Relaxed structures: Ag2ZnSnS4

In Ag2ZnSnS4, one Sn atom in 4 was replaced by V, Ge or Pb. All runs used one cell of 32 atoms, in which the atoms and the lattice relaxed.

Ag2ZnSnS4 (I-42m), relaxed in r2SCAN+rVV10:
{"group": "I-42m", "cell": {"a": 5.45, "c": 12.156}, "sites": [["Ag", "4d", 0, 0.5, 0.25], ["S", "8i", 0.2437, 0.2437, 0.885], ["Sn", "2b", 0, 0, 0.5], ["Zn", "2a", 0, 0, 0]]}

Ag2ZnSnS4 (I-42m), relaxed in B3LYP:
{"group": "I-42m", "cell": {"a": 5.611, "c": 12.429}, "sites": [["Ag", "4d", 0, 0.5, 0.25], ["S", "8i", 0.247, 0.247, 0.8873], ["Sn", "2b", 0, 0, 0.5], ["Zn", "2a", 0, 0, 0]]}

V substituting for Sn in Ag2ZnSnS4 (I-42m), 1 in 4, spin-polarized, relaxed in HSE06:
{"group": "I-4m2", "cell": {"a": 7.765, "c": 24.199}, "sites": [["Ag", "16j", 0.2366, 0.2474, 0.3772], ["S", "8i", 0, 0.2414, 0.4499], ["S", "8i", 0, 0.244, 0.6934], ["S", "8i", 0, 0.2492, 0.1912], ["S", "8i", 0, 0.251, 0.9413], ["Sn", "2a", 0, 0, 0], ["Sn", "2c", 0, 0.5, 0.25], ["Sn", "2d", 0, 0.5, 0.75], ["V", "2b", 0, 0, 0.5], ["Zn", "4e", 0, 0, 0.2479], ["Zn", "4f", 0, 0.5, 0.5024]]}

V substituting for Sn in Ag2ZnSnS4 (I-42m), 1 in 4, spin-polarized, relaxed in PBEsol:
{"group": "I-4m2", "cell": {"a": 7.695, "c": 23.534}, "sites": [["Ag", "16j", 0.2348, 0.2469, 0.3775], ["S", "8i", 0, 0.2392, 0.6916], ["S", "8i", 0, 0.243, 0.4488], ["S", "8i", 0, 0.2459, 0.1888], ["S", "8i", 0, 0.2551, 0.9391], ["Sn", "2a", 0, 0, 0], ["Sn", "2c", 0, 0.5, 0.25], ["Sn", "2d", 0, 0.5, 0.75], ["V", "2b", 0, 0, 0.5], ["Zn", "4e", 0, 0, 0.2474], ["Zn", "4f", 0, 0.5, 0.5021]]}

V substituting for Sn in Ag2ZnSnS4 (I-42m), 1 in 4, spin-polarized, relaxed in r2SCAN:
{"group": "I-4m2", "cell": {"a": 7.715, "c": 24.165}, "sites": [["Ag", "16j", 0.2322, 0.2477, 0.3774], ["S", "8i", 0, 0.2416, 0.6928], ["S", "8i", 0, 0.2444, 0.45], ["S", "8i", 0, 0.2467, 0.1908], ["S", "8i", 0, 0.2523, 0.9402], ["Sn", "2a", 0, 0, 0], ["Sn", "2c", 0, 0.5, 0.25], ["Sn", "2d", 0, 0.5, 0.75], ["V", "2b", 0, 0, 0.5], ["Zn", "4e", 0, 0, 0.248], ["Zn", "4f", 0, 0.5, 0.5033]]}

V substituting for Sn in Ag2ZnSnS4 (I-42m), 1 in 4, spin-polarized, relaxed in r2SCAN+rVV10:
{"group": "I-4m2", "cell": {"a": 7.666, "c": 24.083}, "sites": [["Ag", "16j", 0.2305, 0.2478, 0.3774], ["S", "8i", 0, 0.2411, 0.6926], ["S", "8i", 0, 0.2457, 0.4501], ["S", "8i", 0, 0.2463, 0.1906], ["S", "8i", 0, 0.2522, 0.9396], ["Sn", "2a", 0, 0, 0], ["Sn", "2c", 0, 0.5, 0.25], ["Sn", "2d", 0, 0.5, 0.75], ["V", "2b", 0, 0, 0.5], ["Zn", "4e", 0, 0, 0.248], ["Zn", "4f", 0, 0.5, 0.5039]]}

V substituting for Sn in Ag2ZnSnS4 (I-42m), 1 in 4, spin-polarized, relaxed in B3LYP:
{"group": "I-4m2", "cell": {"a": 7.896, "c": 24.635}, "sites": [["Ag", "16j", 0.2384, 0.2476, 0.3771], ["S", "8i", 0, 0.2397, 0.4502], ["S", "8i", 0, 0.2445, 0.6938], ["S", "8i", 0, 0.2494, 0.1918], ["S", "8i", 0, 0.2511, 0.9421], ["Sn", "2a", 0, 0, 0], ["Sn", "2c", 0, 0.5, 0.25], ["Sn", "2d", 0, 0.5, 0.75], ["V", "2b", 0, 0, 0.5], ["Zn", "4e", 0, 0, 0.2481], ["Zn", "4f", 0, 0.5, 0.5018]]}

Ge substituting for Sn in Ag2ZnSnS4 (I-42m), 1 in 4, relaxed in HSE06:
{"group": "I-4m2", "cell": {"a": 7.744, "c": 24.398}, "sites": [["Ag", "16j", 0.2409, 0.2461, 0.3763], ["Ge", "2b", 0, 0, 0.5], ["S", "8i", 0, 0.2395, 0.4479], ["S", "8i", 0, 0.2439, 0.6938], ["S", "8i", 0, 0.249, 0.1914], ["S", "8i", 0, 0.2518, 0.942], ["Sn", "2a", 0, 0, 0], ["Sn", "2c", 0, 0.5, 0.25], ["Sn", "2d", 0, 0.5, 0.75], ["Zn", "4e", 0, 0, 0.2478], ["Zn", "4f", 0, 0.5, 0.5024]]}

Ge substituting for Sn in Ag2ZnSnS4 (I-42m), 1 in 4, relaxed in PBEsol:
{"group": "I-4m2", "cell": {"a": 7.685, "c": 23.736}, "sites": [["Ag", "16j", 0.2404, 0.246, 0.3764], ["Ge", "2b", 0, 0, 0.5], ["S", "8i", 0, 0.2397, 0.692], ["S", "8i", 0, 0.2436, 0.4464], ["S", "8i", 0, 0.2455, 0.1892], ["S", "8i", 0, 0.2554, 0.9398], ["Sn", "2a", 0, 0, 0], ["Sn", "2c", 0, 0.5, 0.25], ["Sn", "2d", 0, 0.5, 0.75], ["Zn", "4e", 0, 0, 0.2474], ["Zn", "4f", 0, 0.5, 0.5025]]}

Ge substituting for Sn in Ag2ZnSnS4 (I-42m), 1 in 4, relaxed in r2SCAN:
{"group": "I-4m2", "cell": {"a": 7.692, "c": 24.376}, "sites": [["Ag", "16j", 0.2383, 0.2458, 0.3764], ["Ge", "2b", 0, 0, 0.5], ["S", "8i", 0, 0.2414, 0.6935], ["S", "8i", 0, 0.2421, 0.448], ["S", "8i", 0, 0.2469, 0.1909], ["S", "8i", 0, 0.2533, 0.9411], ["Sn", "2a", 0, 0, 0], ["Sn", "2c", 0, 0.5, 0.25], ["Sn", "2d", 0, 0.5, 0.75], ["Zn", "4e", 0, 0, 0.2476], ["Zn", "4f", 0, 0.5, 0.5031]]}

Ge substituting for Sn in Ag2ZnSnS4 (I-42m), 1 in 4, relaxed in r2SCAN+rVV10:
{"group": "I-4m2", "cell": {"a": 7.644, "c": 24.306}, "sites": [["Ag", "16j", 0.2373, 0.2455, 0.3764], ["Ge", "2b", 0, 0, 0.5], ["S", "8i", 0, 0.2406, 0.6933], ["S", "8i", 0, 0.2431, 0.4481], ["S", "8i", 0, 0.2465, 0.1906], ["S", "8i", 0, 0.2535, 0.9406], ["Sn", "2a", 0, 0, 0], ["Sn", "2c", 0, 0.5, 0.25], ["Sn", "2d", 0, 0.5, 0.75], ["Zn", "4e", 0, 0, 0.2474], ["Zn", "4f", 0, 0.5, 0.5034]]}

Ge substituting for Sn in Ag2ZnSnS4 (I-42m), 1 in 4, relaxed in B3LYP:
{"group": "I-4m2", "cell": {"a": 7.878, "c": 24.827}, "sites": [["Ag", "16j", 0.242, 0.2465, 0.3763], ["Ge", "2b", 0, 0, 0.5], ["S", "8i", 0, 0.2389, 0.4481], ["S", "8i", 0, 0.2446, 0.6942], ["S", "8i", 0, 0.249, 0.192], ["S", "8i", 0, 0.2517, 0.9426], ["Sn", "2a", 0, 0, 0], ["Sn", "2c", 0, 0.5, 0.25], ["Sn", "2d", 0, 0.5, 0.75], ["Zn", "4e", 0, 0, 0.2481], ["Zn", "4f", 0, 0.5, 0.5023]]}

Pb substituting for Sn in Ag2ZnSnS4 (I-42m), 1 in 4, relaxed in HSE06:
{"group": "I-4m2", "cell": {"a": 7.829, "c": 24.432}, "sites": [["Ag", "16j", 0.2469, 0.2478, 0.8745], ["Pb", "2b", 0, 0, 0.5], ["S", "8i", 0, 0.2454, 0.194], ["S", "8i", 0, 0.2481, 0.6928], ["S", "8i", 0, 0.2541, 0.9437], ["S", "8i", 0, 0.2608, 0.4404], ["Sn", "2a", 0, 0, 0], ["Sn", "2c", 0, 0.5, 0.25], ["Sn", "2d", 0, 0.5, 0.75], ["Zn", "4e", 0, 0, 0.2512], ["Zn", "4f", 0, 0.5, 0.0011]]}

Pb substituting for Sn in Ag2ZnSnS4 (I-42m), 1 in 4, relaxed in PBEsol:
{"group": "I-4m2", "cell": {"a": 7.786, "c": 23.698}, "sites": [["Ag", "16j", 0.247, 0.247, 0.1255], ["Pb", "2b", 0, 0, 0.5], ["S", "8i", 0, 0.2404, 0.1925], ["S", "8i", 0, 0.2448, 0.6904], ["S", "8i", 0, 0.2583, 0.9418], ["S", "8i", 0, 0.267, 0.4376], ["Sn", "2a", 0, 0, 0], ["Sn", "2c", 0, 0.5, 0.25], ["Sn", "2d", 0, 0.5, 0.75], ["Zn", "4e", 0, 0, 0.252], ["Zn", "4f", 0, 0.5, 0.0015]]}

Pb substituting for Sn in Ag2ZnSnS4 (I-42m), 1 in 4, relaxed in r2SCAN:
{"group": "I-4m2", "cell": {"a": 7.789, "c": 24.368}, "sites": [["Ag", "16j", 0.2461, 0.2468, 0.8745], ["Pb", "2b", 0, 0, 0.5], ["S", "8i", 0, 0.2425, 0.1938], ["S", "8i", 0, 0.2463, 0.6921], ["S", "8i", 0, 0.2569, 0.9435], ["S", "8i", 0, 0.2641, 0.4392], ["Sn", "2a", 0, 0, 0], ["Sn", "2c", 0, 0.5, 0.25], ["Sn", "2d", 0, 0.5, 0.75], ["Zn", "4e", 0, 0, 0.2518], ["Zn", "4f", 0, 0.5, 0.0017]]}

Pb substituting for Sn in Ag2ZnSnS4 (I-42m), 1 in 4, relaxed in r2SCAN+rVV10:
{"group": "I-4m2", "cell": {"a": 7.741, "c": 24.29}, "sites": [["Ag", "16j", 0.2455, 0.2467, 0.8745], ["Pb", "2b", 0, 0, 0.5], ["S", "8i", 0, 0.2418, 0.1937], ["S", "8i", 0, 0.2459, 0.6918], ["S", "8i", 0, 0.2577, 0.9434], ["S", "8i", 0, 0.2645, 0.4389], ["Sn", "2a", 0, 0, 0], ["Sn", "2c", 0, 0.5, 0.25], ["Sn", "2d", 0, 0.5, 0.75], ["Zn", "4e", 0, 0, 0.2519], ["Zn", "4f", 0, 0.5, 0.0019]]}

Pb substituting for Sn in Ag2ZnSnS4 (I-42m), 1 in 4, relaxed in B3LYP:
{"group": "I-4m2", "cell": {"a": 7.966, "c": 24.868}, "sites": [["Ag", "16j", 0.2473, 0.2481, 0.8745], ["Pb", "2b", 0, 0, 0.5], ["S", "8i", 0, 0.2458, 0.1944], ["S", "8i", 0, 0.2482, 0.6933], ["S", "8i", 0, 0.2538, 0.9441], ["S", "8i", 0, 0.2613, 0.4407], ["Sn", "2a", 0, 0, 0], ["Sn", "2c", 0, 0.5, 0.25], ["Sn", "2d", 0, 0.5, 0.75], ["Zn", "4e", 0, 0, 0.251], ["Zn", "4f", 0, 0.5, 0.0012]]}
